CdZnPb2Sb4 (I-4)

CdZnPb2Sb4 was built from CdZnSn2Sb4 (I-4) by replacing Sn by Pb.

How was it computed?
Our DFT code relaxed the cell in r2SCAN, with our DFT code's soft PAW datasets, plane waves to 500 eV, Gaussian smearing of 0.1 eV. A copy was also relaxed with PBEsol (our DFT code), the machine-learned potential SevenNet-l3i5 and the hybrid HISS (our DFT code).

Computing times, on virtual CPUs of a shared AMD EPYC server
Method | k-points | One run
r2SCAN (our DFT code) | 8×8×8 | 3.8 min on 1 CPU
PBEsol (our DFT code) | 8×8×8 | 2.2 min on 1 CPU
TM (VASP) | 8×8×8 | not given
r2SCAN+SOC (our DFT code) | 8×8×8 | 3.5 min on 4 CPUs
HSE06 (our DFT code) | 8×8×8 | 84 s on 16 CPUs
HISS (our DFT code) | 8×8×8 | 80 s on 16 CPUs
SevenNet-l3i5 | n/a | under 1 s on 1 CPU
One run is the wall time to compute the 8-atom cell from scratch, at fixed geometry with those k-points, plus any analysis of its bands, orbitals and charges, which differs between methods.

HISS tends to make a metal's bands too wide and its moments too large, so a GGA is often nearer to measurement. HISS is a doubly range-separated hybrid on PBE, with exact exchange only at middle range. The density of states is a broadened average over interpolated bands, and can be 20% or more from the value at the Fermi level itself.

Where are the atoms?
The crystal is tetragonal, I-4 (No. 82), with a = 6.507 Å, c = 13.144 Å. Its sites are Zn 2d (1/2, 0, 1/4); Cd 2a (0, 0, 0); Pb 2b (0, 0, 1/2), 2c (0, 1/2, 1/4); Sb 8g (0.276, 0.238, 0.3706).

What is known of its stability?
At 0 K, r2SCAN finds no imaginary vibration at the zone centre, though SevenNet-l3i5 finds almost no stiffness against one strain.

What does the calculation predict?
Formation energy (eV/atom): r2SCAN gives −0.015, PBEsol gives 0.109, SevenNet-l3i5 gives 0.016
Volume per atom (Å³): r2SCAN gives 34.78, PBEsol gives 34.05, SevenNet-l3i5 gives 36.39, HISS gives 34.04
Density of states at E_F (states/eV per atom): r2SCAN gives 0.09, PBEsol gives 0.14, HISS gives 0.01
Highest phonon at Γ (cm⁻¹): r2SCAN gives 183, PBEsol gives 187, SevenNet-l3i5 gives 164

It has no band gap in r2SCAN, and the states at the Fermi level are mainly Sb p. It has none in HSE06 or HISS either.